Relaxed structures from a DFT study of Ag on Zr's site in ZrO2 (Pca21)

They can include metastable forms and reference structures, such as a clean host or a free molecule. Learned potentials proposed many of the starting structures, and made any amorphous part.

A periodic cell (1 Ag, 128 O and 63 Zr atoms, charge -3), relaxed in r2SCAN:
192
Lattice="0 10.1442 10.1948 0 10.1442 -10.1948 -10.5722 10.1442 0" pbc="T T T"
O -1.365 10.261 -8.859
O -3.888 15.046 -8.912
O -6.509 15.402 -8.928
O -9.076 19.984 -8.808
O -7.181 18.062 -8.353
O -1.953 13.059 -8.33
Zr -0.165 9.008 -7.688
Zr -2.794 11.304 -7.687
Zr -5.446 14.037 -7.666
Zr -8.098 16.406 -7.653
O -4.071 15.03 -6.369
O -6.712 15.399 -6.373
O -1.407 10.358 -6.348
O -9.347 20.059 -6.314
O -0.711 7.96 -5.818
O -3.333 12.326 -5.798
O -5.978 13.023 -5.846
O -8.62 17.391 -5.802
O -3.355 17.411 -5.83
O -5.992 18.104 -5.808
O -0.7 13.1 -5.679
O -8.536 22.403 -5.616
Zr -2.462 8.971 -5.112
Zr -5.114 11.334 -5.111
Zr -7.761 14.028 -5.1
Zr -2.495 14.034 -5.083
Zr -10.41 16.408 -5.108
Zr -5.125 16.405 -5.105
Zr -7.777 19.109 -5.097
Zr -10.387 21.496 -5.122
O -1.223 5.263 -3.837
O -3.853 9.962 -3.831
O -6.493 10.316 -3.84
O -1.21 10.353 -3.821
O -3.864 15.045 -3.816
O -9.118 15.058 -3.834
O -6.496 15.418 -3.822
O -1.219 15.412 -3.809
O -9.154 20.099 -3.799
O -3.861 20.099 -3.823
O -6.509 20.49 -3.821
O -9.146 25.184 -3.797
O -1.936 7.98 -3.269
O -4.567 12.334 -3.275
O -7.167 13.011 -3.334
O -9.875 17.42 -3.276
O -4.584 17.417 -3.274
O -7.234 18.115 -3.259
O -1.922 18.072 -3.323
O -1.964 13.06 -3.217
O -9.892 22.468 -3.215
O -7.231 23.209 -3.215
Zr -2.811 6.275 -2.573
Zr -5.444 8.977 -2.558
Zr -0.158 8.979 -2.557
Zr -8.114 11.322 -2.551
Zr -2.797 11.329 -2.56
Zr -5.447 14.033 -2.559
Zr -8.098 16.404 -2.557
Zr -2.8 16.415 -2.552
Zr -5.459 19.113 -2.554
Zr -8.103 21.487 -2.562
Zr -0.179 3.872 -2.541
Zr -0.168 14.042 -2.547
O -1.573 20.317 -1.381
O -1.44 5.4 -1.284
O -4.046 9.96 -1.283
O -1.419 10.35 -1.278
O -6.641 10.385 -1.28
O -4.062 15.033 -1.276
O -9.365 15.084 -1.288
O -6.71 15.416 -1.283
O -1.429 15.409 -1.269
O -9.359 20.113 -1.273
O -4.142 20.121 -1.272
O -6.742 20.481 -1.276
O -9.36 25.163 -1.262
O -8.512 12.452 -0.897
O -0.805 3.066 -0.822
O -3.369 7.291 -0.737
O -5.997 7.964 -0.747
O -0.693 8 -0.7
O -3.329 12.323 -0.715
O -0.701 13.041 -0.706
O -5.92 13.08 -0.697
O -8.648 17.42 -0.723
O -3.367 17.404 -0.735
O -6.004 18.1 -0.718
O -0.696 18.078 -0.713
O -8.632 22.475 -0.706
O -3.371 22.474 -0.724
O -5.994 23.189 -0.721
O -8.6 27.485 -0.652
Zr -2.457 3.898 -0.022
Zr -5.129 6.27 -0.006
Zr -7.777 9 -0.017
Zr -2.479 8.971 -0.015
Zr -5.121 11.338 -0.015
Ag -10.407 11.441 0.048
Zr -7.777 14.032 -0.02
Zr -2.484 14.037 -0.013
Zr -10.435 16.402 -0.014
Zr -5.125 16.397 -0.012
Zr -7.779 19.107 -0.011
Zr -2.493 19.116 0.008
Zr -10.413 21.478 -0.013
Zr -5.146 21.48 -0.007
Zr -7.769 24.188 -0.013
Zr -10.406 26.551 0.018
O -1.245 5.286 1.271
O -3.858 9.963 1.27
O -6.487 10.321 1.264
O -1.221 10.341 1.268
O -9.182 14.994 1.284
O -3.872 15.021 1.27
O -6.513 15.422 1.286
O -1.222 15.379 1.273
O -9.162 20.094 1.262
O -3.932 20.078 1.264
O -6.533 20.478 1.272
O -9.144 25.15 1.288
O -4.566 7.275 1.812
O -1.942 7.961 1.819
O -4.588 12.332 1.842
O -7.24 13.012 1.811
O -1.947 13.023 1.82
O -9.868 17.395 1.831
O -4.589 17.397 1.828
O -1.919 18.033 1.814
O -7.238 18.096 1.83
O -9.872 22.469 1.819
O -4.582 22.472 1.824
O -7.217 23.167 1.808
O -9.88 27.518 1.865
O -9.881 12.282 2.342
Zr -2.809 6.25 2.534
Zr -5.453 8.961 2.538
Zr -0.169 8.958 2.526
Zr -2.811 11.328 2.539
Zr -5.472 14.028 2.538
Zr -0.162 14.031 2.538
Zr -8.109 16.383 2.543
Zr -2.808 16.39 2.541
Zr -5.463 19.104 2.53
Zr -8.096 21.471 2.524
Zr -0.189 3.879 2.594
Zr -8.118 11.301 2.565
O -1.434 5.274 3.838
O -4.069 9.957 3.823
O -6.703 10.321 3.826
O -1.428 10.323 3.805
O -4.083 15.024 3.82
O -6.718 15.406 3.825
O -1.429 15.403 3.817
O -9.353 20.1 3.791
O -4.059 20.096 3.814
O -6.71 20.48 3.815
O -9.369 25.169 3.829
O -9.347 15.026 3.856
O -0.722 13.022 4.34
O -8.631 22.489 4.327
O -0.7 7.953 4.352
O -3.354 12.328 4.367
O -5.985 13.039 4.378
O -8.637 17.406 4.375
O -3.347 17.405 4.379
O -5.992 18.1 4.366
Zr -2.471 8.958 5.093
Zr -5.126 11.328 5.084
Zr -7.764 14.038 5.124
Zr -2.482 14.031 5.082
Zr -10.411 16.413 5.118
Zr -5.127 16.402 5.083
Zr -7.771 19.112 5.086
Zr -10.407 21.47 5.065
O -1.209 10.344 6.343
O -9.162 20.124 6.309
O -3.863 15.034 6.365
O -6.498 15.413 6.375
O -9.844 22.514 6.837
O -4.604 12.34 6.91
O -1.952 13.017 6.872
O -9.865 17.416 6.942
O -4.588 17.418 6.907
O -7.223 18.102 6.912
Zr -2.807 11.323 7.648
Zr -5.442 14.043 7.643
Zr -0.15 9.012 7.689
Zr -8.1 16.425 7.668
O -9.165 19.922 8.812
O -4.065 15.048 8.915
O -6.702 15.411 8.919

A periodic cell (128 O and 64 Zr atoms), relaxed in r2SCAN:
192
Lattice="0 10.1442 10.1948 0 10.1442 -10.1948 -10.5722 10.1442 0" pbc="T T T"
O -1.215 10.33 -8.915
O -3.859 15.03 -8.914
O -6.501 15.402 -8.915
O -9.145 20.102 -8.914
O -1.934 13.026 -8.37
O -7.22 18.098 -8.37
Zr -0.162 8.96 -7.647
Zr -2.804 11.329 -7.647
Zr -5.448 14.032 -7.647
Zr -8.09 16.401 -7.648
O -1.428 10.331 -6.365
O -4.072 15.03 -6.367
O -6.714 15.403 -6.365
O -9.358 20.103 -6.367
O -0.709 7.954 -5.82
O -3.352 12.335 -5.821
O -5.995 13.026 -5.82
O -0.709 13.025 -5.82
O -8.638 17.407 -5.821
O -3.351 17.407 -5.821
O -5.995 18.098 -5.82
O -8.638 22.479 -5.821
Zr -2.482 8.961 -5.099
Zr -5.124 11.329 -5.099
Zr -7.768 14.033 -5.099
Zr -2.482 14.032 -5.1
Zr -10.411 16.401 -5.099
Zr -5.124 16.401 -5.099
Zr -7.768 19.104 -5.1
Zr -10.41 21.473 -5.099
O -1.215 5.258 -3.818
O -3.859 9.958 -3.817
O -6.501 10.33 -3.818
O -1.214 10.331 -3.817
O -9.145 15.03 -3.817
O -3.858 15.03 -3.817
O -6.5 15.403 -3.817
O -1.215 15.402 -3.818
O -9.144 20.102 -3.817
O -3.859 20.102 -3.817
O -6.501 20.474 -3.818
O -9.145 25.174 -3.817
O -1.934 7.954 -3.273
O -4.577 12.335 -3.272
O -7.221 13.026 -3.273
O -1.935 13.026 -3.273
O -9.863 17.407 -3.272
O -4.577 17.407 -3.272
O -7.221 18.098 -3.273
O -1.934 18.098 -3.273
O -9.863 22.479 -3.272
O -7.221 23.17 -3.273
Zr -2.804 6.256 -2.55
Zr -8.09 11.329 -2.55
Zr -2.804 11.329 -2.55
Zr -8.09 16.401 -2.55
Zr -2.804 16.401 -2.55
Zr -8.09 21.473 -2.55
Zr -0.162 3.887 -2.549
Zr -5.448 8.96 -2.549
Zr -0.161 8.96 -2.55
Zr -5.447 14.032 -2.55
Zr -0.162 14.032 -2.549
Zr -5.448 19.104 -2.549
O -1.428 5.259 -1.268
O -4.072 9.958 -1.269
O -6.714 10.331 -1.268
O -1.428 10.331 -1.268
O -9.358 15.03 -1.269
O -4.072 15.03 -1.269
O -6.714 15.403 -1.268
O -1.428 15.403 -1.268
O -9.358 20.102 -1.269
O -4.072 20.103 -1.269
O -6.714 20.476 -1.268
O -9.358 25.175 -1.269
O -0.709 2.881 -0.723
O -3.352 7.263 -0.724
O -5.995 7.954 -0.723
O -0.709 7.953 -0.723
O -8.638 12.335 -0.724
O -3.351 12.335 -0.724
O -5.995 13.025 -0.723
O -0.709 13.026 -0.723
O -8.638 17.407 -0.724
O -3.352 17.407 -0.724
O -5.995 18.098 -0.723
O -0.709 18.098 -0.723
O -8.638 22.479 -0.724
O -3.351 22.479 -0.724
O -5.995 23.17 -0.723
O -8.638 27.552 -0.724
Zr -2.482 3.888 -0.002
Zr -5.124 6.257 -0.002
Zr -7.768 8.961 -0.002
Zr -2.482 8.96 -0.003
Zr -10.411 11.329 -0.002
Zr -5.124 11.329 -0.002
Zr -7.768 14.032 -0.003
Zr -2.482 14.033 -0.002
Zr -10.41 16.401 -0.002
Zr -5.125 16.401 -0.002
Zr -7.768 19.105 -0.002
Zr -2.482 19.104 -0.003
Zr -10.411 21.473 -0.002
Zr -5.124 21.473 -0.002
Zr -7.768 24.176 -0.003
Zr -10.41 26.545 -0.002
O -1.214 5.259 1.28
O -3.858 9.957 1.281
O -6.5 10.331 1.28
O -1.215 10.33 1.28
O -9.144 15.03 1.28
O -3.859 15.03 1.281
O -6.501 15.402 1.28
O -1.214 15.403 1.28
O -9.145 20.102 1.281
O -3.858 20.102 1.28
O -6.5 20.475 1.28
O -9.144 25.174 1.28
O -4.577 7.263 1.825
O -1.935 7.954 1.824
O -9.863 12.335 1.825
O -4.577 12.335 1.825
O -7.221 13.026 1.824
O -1.934 13.026 1.825
O -9.863 17.407 1.825
O -4.577 17.407 1.825
O -7.221 18.098 1.825
O -1.935 18.098 1.824
O -9.863 22.479 1.825
O -4.577 22.479 1.825
O -7.221 23.17 1.824
O -9.863 27.551 1.825
Zr -0.161 3.887 2.548
Zr -2.804 6.257 2.547
Zr -5.447 8.96 2.548
Zr -0.162 8.96 2.548
Zr -8.09 11.329 2.547
Zr -2.804 11.329 2.547
Zr -5.448 14.032 2.548
Zr -0.161 14.032 2.548
Zr -8.09 16.401 2.547
Zr -2.804 16.401 2.547
Zr -5.447 19.104 2.548
Zr -8.09 21.473 2.547
O -1.428 5.258 3.829
O -4.072 9.958 3.829
O -6.714 10.331 3.829
O -1.428 10.331 3.829
O -9.358 15.03 3.829
O -4.072 15.03 3.828
O -6.714 15.403 3.829
O -1.428 15.403 3.829
O -9.358 20.103 3.828
O -4.072 20.102 3.829
O -6.714 20.475 3.829
O -9.358 25.175 3.829
O -0.709 7.954 4.375
O -3.352 12.335 4.374
O -5.995 13.026 4.375
O -0.709 13.025 4.374
O -8.638 17.407 4.373
O -3.351 17.407 4.374
O -5.995 18.098 4.374
O -8.638 22.479 4.374
Zr -2.482 8.961 5.096
Zr -5.125 11.329 5.096
Zr -7.768 14.033 5.096
Zr -2.482 14.032 5.094
Zr -10.411 16.401 5.096
Zr -5.124 16.401 5.096
Zr -7.768 19.104 5.094
Zr -10.41 21.473 5.096
O -1.214 10.331 6.378
O -3.858 15.03 6.378
O -6.5 15.403 6.378
O -9.144 20.102 6.378
O -4.577 12.335 6.922
O -1.935 13.026 6.922
O -9.863 17.407 6.922
O -4.577 17.407 6.923
O -7.221 18.098 6.922
O -9.863 22.479 6.923
Zr -0.161 8.96 7.645
Zr -2.804 11.329 7.645
Zr -5.447 14.032 7.645
Zr -8.09 16.401 7.644
O -1.428 10.331 8.926
O -4.072 15.03 8.926
O -6.714 15.403 8.926
O -9.358 20.102 8.926

A periodic cell (1 Ag, 128 O and 63 Zr atoms, charge -1), relaxed in r2SCAN:
192
Lattice="0 10.1442 10.1948 0 10.1442 -10.1948 -10.5722 10.1442 0" pbc="T T T"
O -1.235 10.403 -9.005
O -3.875 15.021 -8.919
O -6.509 15.417 -8.92
O -7.25 18.133 -8.351
O -1.935 13.061 -8.315
Zr -0.159 9.013 -7.713
Zr -2.807 11.336 -7.682
Zr -5.456 14.039 -7.653
Zr -8.093 16.412 -7.65
O -1.398 10.352 -6.421
O -4.076 15.03 -6.371
O -6.72 15.394 -6.371
O -9.303 20.037 -6.395
O -0.696 7.967 -5.848
O -3.336 12.325 -5.816
O -5.987 13.026 -5.817
O -8.621 17.376 -5.795
O -3.357 17.407 -5.838
O -5.994 18.093 -5.834
O -0.698 13.105 -5.653
O -8.496 22.379 -5.59
Zr -10.369 21.495 -5.165
Zr -2.453 8.976 -5.134
Zr -5.116 11.324 -5.115
Zr -7.771 14.022 -5.094
Zr -2.499 14.033 -5.078
Zr -10.414 16.411 -5.107
Zr -5.126 16.4 -5.104
Zr -7.766 19.099 -5.115
O -1.211 10.351 -3.866
O -1.201 5.248 -3.816
O -3.855 9.949 -3.841
O -6.503 10.319 -3.835
O -9.147 15.016 -3.816
O -3.871 15.033 -3.813
O -6.506 15.396 -3.822
O -1.218 15.401 -3.808
O -9.161 20.083 -3.841
O -3.856 20.089 -3.833
O -6.506 20.476 -3.831
O -9.135 25.173 -3.799
O -1.926 7.953 -3.302
O -4.586 12.322 -3.277
O -7.229 13.013 -3.256
O -9.867 17.398 -3.272
O -4.583 17.406 -3.28
O -7.229 18.095 -3.274
O -1.918 18.058 -3.334
O -1.977 13.054 -3.212
O -9.894 22.448 -3.233
O -7.217 23.2 -3.213
Zr -0.142 3.847 -2.555
Zr -2.782 6.247 -2.556
Zr -5.43 8.959 -2.574
Zr -0.161 8.972 -2.587
Zr -8.113 11.264 -2.561
Zr -2.8 11.321 -2.568
Zr -5.463 14.02 -2.557
Zr -0.166 14.021 -2.554
Zr -8.096 16.396 -2.559
Zr -2.798 16.403 -2.561
Zr -5.456 19.106 -2.563
Zr -8.102 21.474 -2.585
O -1.543 20.323 -1.402
O -1.416 5.202 -1.27
O -4.042 9.939 -1.287
O -1.415 10.323 -1.3
O -6.641 10.361 -1.289
O -9.344 15.015 -1.268
O -4.078 15.013 -1.267
O -6.711 15.405 -1.276
O -1.431 15.399 -1.266
O -9.356 20.088 -1.292
O -4.124 20.111 -1.281
O -6.735 20.476 -1.283
O -9.357 25.151 -1.267
O -0.693 2.881 -0.685
O -3.34 7.248 -0.731
O -0.714 7.928 -0.749
O -5.986 7.955 -0.748
O -8.653 12.3 -0.697
O -3.358 12.326 -0.724
O -6.024 13.024 -0.713
O -0.71 13.027 -0.708
O -8.64 17.389 -0.721
O -3.358 17.404 -0.747
O -5.999 18.093 -0.73
O -0.695 18.076 -0.721
O -8.627 22.467 -0.72
O -3.342 22.461 -0.715
O -5.98 23.183 -0.709
O -8.59 27.479 -0.668
Zr -7.753 8.976 -0.053
Zr -2.475 3.861 0.021
Zr -5.121 6.249 -0.017
Zr -2.473 8.956 -0.024
Zr -5.117 11.316 -0.018
Zr -7.765 14.049 -0.001
Zr -2.484 14.031 -0.009
Zr -10.42 16.377 -0.007
Zr -5.119 16.398 -0.016
Zr -7.77 19.094 -0.02
Zr -2.487 19.117 -0.043
Zr -10.401 21.47 -0.026
Zr -5.138 21.472 -0.013
Zr -7.769 24.178 -0.013
Zr -10.398 26.542 -0.004
Ag -10.31 11.467 0.163
O -9.179 10.051 1.217
O -1.216 10.329 1.247
O -1.241 5.286 1.276
O -3.861 9.957 1.259
O -6.506 10.329 1.263
O -9.17 14.982 1.296
O -3.856 15.037 1.277
O -6.514 15.402 1.267
O -1.217 15.416 1.284
O -9.148 20.094 1.252
O -3.865 20.1 1.261
O -6.506 20.467 1.266
O -9.144 25.168 1.29
O -4.585 7.263 1.806
O -1.942 7.961 1.814
O -4.587 12.335 1.824
O -7.236 13.039 1.836
O -1.938 13.032 1.825
O -9.861 17.389 1.813
O -4.57 17.405 1.812
O -7.222 18.089 1.827
O -1.929 18.148 1.826
O -9.866 22.471 1.817
O -4.578 22.48 1.825
O -7.218 23.171 1.817
O -9.863 27.575 1.829
O -9.863 12.303 2.436
Zr -2.808 6.254 2.535
Zr -5.449 8.963 2.531
Zr -0.161 8.954 2.518
Zr -2.804 11.327 2.528
Zr -5.441 14.039 2.545
Zr -0.157 14.034 2.541
Zr -8.097 16.388 2.549
Zr -2.791 16.419 2.537
Zr -5.441 19.103 2.528
Zr -8.09 21.468 2.523
Zr -0.183 3.909 2.626
Zr -8.063 11.351 2.597
O -1.434 5.272 3.842
O -4.058 9.957 3.809
O -6.677 10.33 3.826
O -1.414 10.327 3.789
O -4.056 15.038 3.819
O -6.696 15.412 3.822
O -1.425 15.41 3.827
O -9.344 20.095 3.783
O -4.051 20.103 3.806
O -6.7 20.477 3.809
O -9.364 25.175 3.829
O -9.336 15.026 3.867
O -0.694 7.95 4.344
O -8.629 22.478 4.347
O -3.335 12.328 4.367
O -5.964 13.04 4.372
O -0.7 13.031 4.366
O -8.631 17.404 4.368
O -3.341 17.416 4.362
O -5.974 18.102 4.364
Zr -2.466 8.953 5.077
Zr -5.111 11.325 5.086
Zr -7.741 14.041 5.129
Zr -2.468 14.029 5.09
Zr -10.409 16.414 5.127
Zr -5.108 16.403 5.089
Zr -7.755 19.102 5.071
Zr -10.405 21.456 5.056
O -1.208 10.333 6.324
O -9.149 20.114 6.299
O -3.84 15.03 6.371
O -6.483 15.4 6.372
O -4.584 12.331 6.912
O -1.923 13.018 6.918
O -9.853 17.405 6.937
O -4.559 17.396 6.921
O -7.204 18.09 6.902
O -9.852 22.457 6.903
Zr -2.795 11.309 7.632
Zr -5.429 14.029 7.647
Zr -0.155 8.994 7.666
Zr -8.085 16.409 7.659
O -9.163 19.896 8.788
O -4.054 15.025 8.923
O -6.695 15.398 8.92

A periodic cell (1 Ag, 128 O and 63 Zr atoms, charge +1), relaxed in r2SCAN:
192
Lattice="0 10.1442 10.1948 0 10.1442 -10.1948 -10.5722 10.1442 0" pbc="T T T"
O -1.153 10.363 -8.994
O -3.861 15.025 -8.914
O -6.505 15.415 -8.912
O -9.129 20.139 -8.927
O -7.247 18.134 -8.367
O -1.927 13.057 -8.325
Zr -0.157 8.95 -7.651
Zr -2.806 11.353 -7.648
Zr -5.452 14.04 -7.642
Zr -8.091 16.397 -7.644
O -1.415 10.334 -6.403
O -4.072 15.034 -6.363
O -6.717 15.401 -6.363
O -9.32 20.09 -6.388
O -0.7 7.96 -5.825
O -3.351 12.333 -5.818
O -5.994 13.03 -5.812
O -0.711 13.042 -5.793
O -8.639 17.399 -5.818
O -3.363 17.415 -5.833
O -5.998 18.093 -5.832
O -8.642 22.5 -5.849
Zr -2.477 8.965 -5.109
Zr -5.126 11.328 -5.101
Zr -7.77 14.028 -5.096
Zr -2.489 14.031 -5.085
Zr -10.415 16.397 -5.092
Zr -5.126 16.402 -5.095
Zr -7.765 19.092 -5.096
Zr -10.409 21.471 -5.121
O -1.2 5.249 -3.796
O -3.861 9.952 -3.821
O -6.506 10.335 -3.816
O -1.218 10.332 -3.842
O -9.148 15.02 -3.81
O -3.863 15.029 -3.813
O -6.506 15.396 -3.816
O -1.214 15.389 -3.811
O -9.151 20.103 -3.833
O -3.858 20.092 -3.82
O -6.504 20.474 -3.816
O -9.14 25.176 -3.808
O -1.931 7.942 -3.285
O -4.583 12.33 -3.269
O -1.943 13.024 -3.262
O -9.857 17.403 -3.27
O -4.581 17.403 -3.271
O -7.224 18.094 -3.275
O -1.923 18.066 -3.321
O -9.866 22.475 -3.291
O -7.222 23.168 -3.284
O -7.234 13.026 -3.249
Zr -0.129 3.853 -2.55
Zr -5.433 8.953 -2.562
Zr -0.165 8.959 -2.565
Zr -8.09 11.305 -2.556
Zr -2.804 11.324 -2.554
Zr -5.449 14.032 -2.555
Zr -8.088 16.4 -2.552
Zr -2.801 16.398 -2.555
Zr -5.452 19.106 -2.55
Zr -8.094 21.47 -2.556
Zr -2.785 6.237 -2.538
Zr -0.16 14.022 -2.549
O -1.55 20.34 -1.374
O -4.063 9.946 -1.27
O -6.698 10.318 -1.276
O -1.427 10.318 -1.282
O -9.325 15.012 -1.259
O -4.074 15.017 -1.261
O -6.693 15.419 -1.267
O -1.432 15.392 -1.266
O -9.365 20.093 -1.274
O -4.126 20.111 -1.263
O -6.736 20.475 -1.266
O -9.356 25.173 -1.266
O -1.406 5.156 -1.243
O -3.337 7.239 -0.72
O -5.983 7.945 -0.726
O -0.721 7.917 -0.748
O -3.368 12.336 -0.727
O -6.048 13.009 -0.73
O -0.717 13.018 -0.724
O -8.637 17.394 -0.715
O -3.357 17.407 -0.742
O -6.003 18.099 -0.72
O -0.717 18.065 -0.733
O -8.644 22.484 -0.734
O -3.336 22.463 -0.713
O -5.995 23.173 -0.728
O -8.637 27.56 -0.734
O -0.621 2.843 -0.636
O -8.588 12.287 -0.625
Zr -2.483 3.842 0.04
Zr -5.116 6.234 -0.014
Zr -7.733 8.941 -0.027
Zr -2.479 8.954 -0.008
Zr -5.114 11.321 -0.007
Zr -2.484 14.034 0
Zr -7.741 14.098 0.025
Zr -10.404 16.392 -0.001
Zr -5.111 16.413 -0.01
Zr -7.769 19.102 -0.002
Zr -2.489 19.114 -0.035
Zr -10.408 21.471 -0.007
Zr -5.135 21.474 -0.001
Zr -7.77 24.177 -0.004
Zr -10.415 26.537 -0.009
Ag -10.209 11.401 0.216
O -1.229 5.291 1.298
O -3.855 9.96 1.274
O -6.486 10.334 1.284
O -1.215 10.331 1.264
O -9.161 15.018 1.305
O -3.856 15.041 1.286
O -6.507 15.411 1.28
O -1.217 15.419 1.287
O -9.141 20.106 1.279
O -3.829 20.122 1.28
O -6.492 20.472 1.282
O -9.143 25.176 1.285
O -4.588 7.262 1.814
O -1.939 7.965 1.825
O -4.579 12.343 1.817
O -7.219 13.048 1.841
O -1.932 13.033 1.826
O -9.861 17.408 1.819
O -4.564 17.417 1.817
O -7.216 18.103 1.838
O -1.928 18.148 1.838
O -9.86 22.481 1.824
O -4.57 22.494 1.825
O -7.215 23.17 1.821
O -9.854 27.565 1.814
O -9.875 12.311 2.027
Zr -2.816 6.271 2.546
Zr -0.161 8.968 2.539
Zr -2.801 11.333 2.541
Zr -0.159 14.034 2.549
Zr -2.796 16.414 2.549
Zr -5.434 19.111 2.548
Zr -8.086 21.474 2.546
Zr -0.193 3.97 2.592
Zr -5.428 8.958 2.55
Zr -8 11.339 2.582
Zr -5.43 14.041 2.558
Zr -8.095 16.422 2.565
O -1.435 5.271 3.843
O -4.063 9.966 3.825
O -6.691 10.33 3.844
O -1.419 10.339 3.81
O -4.061 15.039 3.833
O -6.705 15.413 3.831
O -1.425 15.406 3.839
O -9.349 20.1 3.83
O -4.062 20.109 3.826
O -6.704 20.479 3.827
O -9.355 25.176 3.832
O -9.36 15.055 3.855
O -0.707 7.958 4.355
O -3.348 12.341 4.373
O -6.005 13.02 4.366
O -0.698 13.027 4.379
O -8.633 17.413 4.385
O -3.347 17.415 4.366
O -5.983 18.104 4.379
O -8.63 22.474 4.375
Zr -2.475 8.964 5.083
Zr -5.11 11.332 5.108
Zr -2.468 14.029 5.109
Zr -7.758 14.063 5.105
Zr -10.418 16.43 5.132
Zr -5.109 16.406 5.103
Zr -7.757 19.108 5.094
Zr -10.406 21.466 5.088
O -1.212 10.328 6.344
O -3.845 15.029 6.382
O -6.495 15.402 6.375
O -9.141 20.083 6.392
O -4.579 12.339 6.917
O -1.91 13.015 6.938
O -9.862 17.408 6.938
O -4.558 17.393 6.932
O -7.205 18.096 6.921
O -9.842 22.462 6.926
Zr -2.798 11.312 7.645
Zr -5.442 14.029 7.644
Zr -8.091 16.403 7.642
Zr -0.197 8.978 7.662
O -4.062 15.014 8.927
O -6.712 15.404 8.926
O -9.354 20.112 8.927
